Crystal record: Al6CoNi2 (P-31m)

This crystal was built from Al2Cu (P-3m1; itself made from Al by substitution) by replacing Cu by Ni, then replacing 33.3% of the Ni by Co in an ordered pattern.

Structure relaxed by PBEsol in the program VASP. Relaxed separately: the machine-learned potential PET-OMat-S.

Computing times, on virtual CPUs of a shared server
Method | k-points | One run
PBEsol (VASP) | 8×8×5 | 82 s on 1 CPU
r2SCAN (VASP) | 8×8×5 | 5.8 min on 1 CPU
PET-OMat-S | n/a | 1.2 s on 1 CPU
One run is the wall time to compute the 9-atom cell from scratch, at fixed geometry with those k-points, plus any analysis of its bands, orbitals and charges, which differs between methods.

The density of states is a broadened average over interpolated bands, and can be 20% or more from the value at the Fermi level itself. The properties listed below are for a state with no moment on Co or Ni.

The crystal is trigonal (P-31m). Its primitive cell in POSCAR format:
Al6CoNi2
1.0
-4.1646 2.4044 0
-4.1646 -2.4044 0
0 0 6.0484
Al Co Ni
6 1 2
Direct
0 0.669 0.8042
0.331 0 0.8042
0.669 0.331 0.8042
0.331 0.669 0.1958
0.669 0 0.1958
0 0.331 0.1958
0 0 0.5
0.3333 0.3333 0.5
0.6667 0.6667 0.5

Property | Method and value
Formation energy (eV/atom) | PBEsol gives −0.272, PET-OMat-S gives −0.274
Volume per atom (Å³) | PBEsol gives 13.46, PET-OMat-S gives 13.75
Bulk modulus (GPa) | PET-OMat-S gives 115
Density of states within 0.4 eV of E_F (states/eV per atom) | PBEsol gives 0.58

It has no band gap in PBEsol.

At 0 K, PET-OMat-S finds no imaginary vibration in a supercell of 72 atoms. Its PBEsol energy of mixing from Al2Ni and Al2Co in the P-3m1 structure is +8 meV/atom.